Computed properties of Ti2W5 (Fmmm)

The starting structure is that of W (Im-3m), with 2/7 of the W replaced by Ti in one ordered arrangement.

The geometry is from PBEsol (VASP, 450 eV cutoff) under symmetry constraints. Single-point runs followed with LAK (VASP). Values from the machine-learned potential PET-OMAD-S follow a separate relaxation.

Computing times, on virtual CPUs of a shared server
Method | k-points | One run
PBEsol (VASP) | 14×14×14 | 3.7 min on 8 CPUs
LAK (VASP) | 14×14×14 | 8.4 min on 8 CPUs
PET-OMAD-S | n/a | under 1 s on 1 CPU
One run is the wall time to compute the 7-atom cell from scratch, at fixed geometry with those k-points, plus any analysis of its bands, orbitals and charges, which differs between methods.

The density of states is a broadened average over interpolated bands, and can be 20% or more from the value at the Fermi level itself. The k-mesh alone can make changes of about 3% in the density of states, so its trend here is hardly resolved.

The crystal is orthorhombic (Fmmm). Its primitive cell in JSON:
{"lattice_angstrom": [[1.5734, 2.2418, 0.0], [-1.5734, 2.2418, 0.0], [1.5734, 0.0, 15.5582]], "species": ["Ti", "Ti", "W", "W", "W", "W", "W"], "fractional": [[0.3573, 0.6427, 0.2854], [0.6427, 0.3573, 0.7146], [0.9289, 0.0711, 0.1421], [0.5, 0.5, 0.0], [0.0711, 0.9289, 0.8579], [0.2147, 0.7853, 0.5707], [0.7853, 0.2147, 0.4293]]}

Formation energy (eV/atom): PBEsol gives −0.036, PET-OMAD-S gives −0.022
Volume per atom (Å³): PBEsol gives 15.68, PET-OMAD-S gives 15.69
Bulk modulus (GPa): PET-OMAD-S gives 226
Density of states at E_F (states/eV per atom): PBEsol gives 0.84, LAK gives 0.75

It has no band gap in PBEsol, and the states at the Fermi level are mainly Ti d and W d.

At 0 K, PET-OMAD-S finds no imaginary vibration at the zone centre.